Relaxed structures: Cs2SnCl3I3

In Cs2SnCl3I3, every Sn atom was replaced by Ge, Hf or Pb. Each began in the structure of Cs2SnCl3I3, and the atoms and the lattice relaxed within its symmetry.

Cs2SnCl3I3 (R3m), relaxed in PBEsol (GPAW):
{"group": "R3m", "cell": {"a": 7.977, "c": 18.803}, "sites": [["Cl", "9b", 0.0427, 0.5213, 0.7477], ["Cs", "3a", 0, 0, 0.2474], ["Cs", "3a", 0, 0, 0.7514], ["I", "9b", 0.004, 0.502, 0.2509], ["Sn", "3a", 0, 0, 0.0054]]}

Cs2HfCl3I3 (R3m), relaxed in PBEsol (GPAW):
{"group": "R3m", "cell": {"a": 7.973, "c": 18.775}, "sites": [["Cl", "9b", 0.0416, 0.5208, 0.7462], ["Cs", "3a", 0, 0, 0.2522], ["Cs", "3a", 0, 0, 0.7503], ["Hf", "3a", 0, 0, 0.0085], ["I", "9b", 0.1675, 0.335, 0.5834]]}

Cs2GeCl3I3 (R3m), held on the lattice of Cs2SnCl3I3, relaxed in PBEsol (GPAW):
{"group": "R3m", "cell": {"a": 7.977, "c": 18.803}, "sites": [["Cl", "9b", 0.0583, 0.5292, 0.7436], ["Cs", "3a", 0, 0, 0.2448], ["Cs", "3a", 0, 0, 0.752], ["Ge", "3a", 0, 0, 0.007], ["I", "9b", 0.1703, 0.3406, 0.5884]]}
